Relaxed structures: Ga5Al2As3Sb4

One point defect at a time was put into Ga5Al2As3Sb4: Al-on-As antisite (next to 1 Al and 3 Ga); Ga-on-Sb antisite (next to 2 Al and 2 Ga); As-on-Sb antisite (next to 1 Al and 3 Ga). The perfect cell has 28 atoms. Its lattice was held, and the atoms relaxed.

A neutral Al-on-As antisite (next to 1 Al and 3 Ga) in Ga5Al2As3Sb4 (Imm2), 28-atom cell, relaxed in r2SCAN:
28
Lattice="4.2121 0 5.9177 4.2121 0 -5.9177 2.1061 14.7636 -2.9588" pbc="T T T"
Ga 4.213 6.316 -5.822
Al 4.215 10.813 -5.841
As 4.219 0.012 -4.482
Sb 4.21 4.072 -4.454
As 4.213 12.841 -4.46
Sb 4.214 8.541 -4.424
Al 8.427 12.831 -4.437
Ga 6.287 12.857 -3.108
Al 2.11 3.968 -2.859
Al 6.31 4.012 -2.865
Ga 6.307 8.49 -2.854
Ga 2.122 8.475 -2.849
As 2.106 1.927 -1.492
As 6.314 1.988 -1.5
Sb 2.11 6.246 -1.46
Sb 6.315 6.274 -1.457
Sb 2.125 10.735 -1.493
Sb 6.303 10.74 -1.492
As 6.306 14.759 -1.517
Ga 4.221 1.901 -0.115
Ga 8.412 1.928 -0.113
Ga 4.214 6.232 0.101
Al 4.214 10.651 0.123
Sb 4.21 4.017 1.481
Sb 4.215 8.428 1.518
Ga 6.318 0 2.827
Ga 6.351 12.859 2.814
Ga 2.1 0.013 2.89

A neutral Al-on-As antisite (next to 1 Al and 3 Ga) in Ga5Al2As3Sb4 (Imm2), 28-atom cell, relaxed in PBEsol:
28
Lattice="4.2017 0 5.9004 4.2017 0 -5.9004 2.1008 14.7351 -2.9502" pbc="T T T"
Ga 4.202 6.306 -5.804
Al 4.204 10.795 -5.828
As 4.213 0.009 -4.461
Sb 4.201 4.063 -4.445
Sb 4.203 8.527 -4.413
As 4.203 12.822 -4.444
Al 8.406 12.809 -4.415
Ga 6.272 12.835 -3.1
Al 6.295 4.003 -2.853
Al 2.106 3.958 -2.848
Ga 2.115 8.462 -2.843
Ga 6.293 8.477 -2.846
As 2.101 1.916 -1.483
As 6.299 1.974 -1.491
Sb 2.104 6.236 -1.46
Sb 6.3 6.264 -1.456
Sb 2.121 10.719 -1.496
Sb 6.284 10.724 -1.492
As 6.288 14.726 -1.504
Ga 4.21 1.891 -0.116
Ga 8.393 1.921 -0.112
Ga 4.203 6.215 0.099
Al 4.201 10.641 0.128
Sb 4.199 4.003 1.474
Sb 4.204 8.409 1.507
Ga 6.303 0 2.815
Ga 6.335 12.84 2.804
Ga 2.096 0.013 2.878

A neutral Ga-on-Sb antisite (next to 2 Al and 2 Ga) in Ga5Al2As3Sb4 (Imm2), 28-atom cell, relaxed in r2SCAN:
28
Lattice="4.2121 0 5.9177 4.2121 0 -5.9177 2.1061 14.7636 -2.9588" pbc="T T T"
Ga 4.212 6.291 -5.859
Al 4.21 10.781 -5.819
As 4.212 0.015 -4.46
Sb 4.212 4.058 -4.452
As 4.212 12.829 -4.45
As 8.424 12.837 -4.451
Sb 4.212 8.503 -4.425
Ga 6.317 12.846 -3.058
Al 6.415 3.971 -2.902
Ga 2.099 8.443 -2.874
Ga 6.325 8.439 -2.875
As 2.109 1.956 -1.495
As 6.315 1.959 -1.494
Sb 2.126 6.223 -1.462
Sb 6.299 6.22 -1.463
Sb 2.103 10.695 -1.498
Sb 6.321 10.69 -1.502
Ga 8.424 1.928 -0.134
Ga 4.211 2.056 0.012
Al 4.214 10.796 0.096
Ga 4.213 6.182 0.204
As 4.212 0.01 1.438
Ga 4.214 4.08 1.395
Sb 4.213 8.502 1.454
Ga 2.117 0.018 2.862
Ga 6.307 0.013 2.864
Ga 6.319 12.851 2.864
Al 6.222 3.972 3.017

A neutral Ga-on-Sb antisite (next to 2 Al and 2 Ga) in Ga5Al2As3Sb4 (Imm2), 28-atom cell, relaxed in PBEsol:
28
Lattice="4.2017 0 5.9004 4.2017 0 -5.9004 2.1008 14.7351 -2.9502" pbc="T T T"
Ga 4.202 6.276 -5.844
Al 4.199 10.761 -5.799
As 4.201 0.017 -4.442
Sb 4.202 4.05 -4.436
Sb 4.202 8.484 -4.414
As 4.201 12.81 -4.433
As 8.404 12.82 -4.433
Ga 6.301 12.822 -3.05
Al 6.41 3.961 -2.899
Ga 2.093 8.424 -2.864
Ga 6.311 8.418 -2.864
As 2.108 1.949 -1.485
As 6.295 1.953 -1.484
Sb 2.127 6.208 -1.457
Sb 6.278 6.204 -1.458
Sb 2.098 10.675 -1.499
Sb 6.306 10.668 -1.503
Ga 8.403 1.925 -0.134
Ga 4.2 2.049 0.005
Al 4.205 10.781 0.097
Ga 4.202 6.172 0.209
As 4.202 0.011 1.436
Ga 4.202 4.067 1.386
Sb 4.202 8.489 1.447
Ga 2.112 0.021 2.852
Ga 6.291 0.014 2.853
Ga 6.303 12.83 2.856
Al 6.196 3.962 3.003

A neutral As-on-Sb antisite (next to 1 Al and 3 Ga) in Ga5Al2As3Sb4 (Imm2), 28-atom cell, relaxed in r2SCAN:
28
Lattice="4.2121 0 5.9177 4.2121 0 -5.9177 2.1061 14.7636 -2.9588" pbc="T T T"
As 6.319 14.752 -7.416
Ga 4.306 6.299 -5.932
Al 4.21 10.777 -5.819
Sb 4.209 4.1 -4.446
Sb 4.211 8.479 -4.429
As 4.213 12.842 -4.445
As 8.423 12.812 -4.445
Ga 6.319 12.84 -3.048
Al 6.319 3.983 -2.879
Ga 2.106 8.307 -2.857
Ga 6.318 8.455 -2.895
Al 2.106 4.138 -2.824
As 6.318 1.942 -1.484
As 2.106 2.02 -1.491
As 2.106 6.244 -1.461
Sb 6.317 6.246 -1.469
Sb 2.106 10.616 -1.492
Sb 6.318 10.696 -1.486
Ga 8.421 1.938 -0.082
Ga 4.215 1.954 -0.084
Ga 4.213 14.761 -0.082
Ga 4.117 6.299 -0.015
Al 4.214 10.757 0.098
As 4.212 0.014 1.46
Sb 4.215 4.107 1.472
Sb 4.214 8.47 1.49
Ga 6.317 0.043 2.881
Ga 6.317 12.798 2.876

A neutral As-on-Sb antisite (next to 1 Al and 3 Ga) in Ga5Al2As3Sb4 (Imm2), 28-atom cell, relaxed in PBEsol:
28
Lattice="4.2017 0 5.9004 4.2017 0 -5.9004 2.1008 14.7351 -2.9502" pbc="T T T"
As 6.303 14.722 -7.392
Ga 4.296 6.286 -5.91
Al 4.202 10.762 -5.797
Sb 4.197 4.089 -4.437
Sb 4.199 8.465 -4.419
As 4.203 12.826 -4.429
As 8.402 12.794 -4.429
Ga 6.304 12.819 -3.043
Al 6.303 3.97 -2.868
Ga 6.302 8.438 -2.88
Al 2.101 4.128 -2.813
Ga 2.101 8.29 -2.843
As 6.303 1.931 -1.476
As 2.101 2.013 -1.485
As 2.101 6.233 -1.456
Sb 6.302 6.232 -1.463
Sb 2.1 10.595 -1.495
Sb 6.303 10.678 -1.486
Ga 4.204 1.946 -0.088
Ga 8.401 1.93 -0.087
Ga 4.202 14.733 -0.088
Ga 4.106 6.286 -0.011
Al 4.202 10.74 0.101
As 4.201 0.014 1.459
Sb 4.206 4.096 1.465
Sb 4.204 8.455 1.484
Ga 6.302 0.046 2.867
Ga 6.302 12.776 2.864
